Relaxed structures: Sn2Ge2S3Te

In a sheet of Sn2Ge2S3Te, every Ge atom was replaced by Cd or Pb. Each began in the structure of Sn2Ge2S3Te, and the atoms and the in-plane lattice relaxed within its symmetry.

A sheet of Sn2Ge2S3Te, relaxed in rev-vdW-DF2 (VASP):
8
Lattice="4.697 0 0 0 3.9432 0 0 0 21.2464" pbc="T T F"
Sn 0.322 1.972 6.671
Te 2.483 0 6.909
S 0.05 1.972 9.283
Ge 3.226 0 9.63
Sn 1.865 1.972 11.957
S 0.095 0 12.344
S 2.602 1.972 14.489
Ge 4.168 0 14.693

A sheet of Sn2Cd2S3Te, relaxed in rev-vdW-DF2 (VASP):
8
Lattice="4.0828 0 0 0 4.0998 0 0 0 21.2869" pbc="T T F"
Te 3.146 0 6.162
Sn 1.104 2.05 6.696
S 1.106 2.05 9.259
Cd 3.139 0 9.397
S 3.154 0 12.09
Sn 1.094 2.05 12.271
Cd 3.118 0 14.844
S 1.095 2.05 14.96

A sheet of Sn2Pb2S3Te, relaxed in rev-vdW-DF2 (VASP):
8
Lattice="4.4217 0 0 0 4.2517 0 0 0 21.5743" pbc="T T F"
Te 2.537 0 6.469
Sn 0.402 2.126 6.698
S 0.342 2.126 9.316
Pb 2.866 0 9.516
Sn 1.715 2.126 12.299
S 0.002 0 12.494
S 2.092 2.126 14.911
Pb 3.985 0 15.144

A sheet of Sn2Cd2S3Te, held on the lattice of Sn2Ge2S3Te, relaxed in rev-vdW-DF2 (VASP):
8
Lattice="4.6967 0 0 0 3.9437 0 0 0 21.2464" pbc="T T F"
Te 3.425 0 6.541
Sn 1.247 1.972 6.73
S 1.199 1.972 9.319
Cd 4.129 0 9.386
S 3.977 0 12.167
Sn 1.16 1.972 12.261
Cd 2.946 0 14.585
S 1.423 1.972 14.986
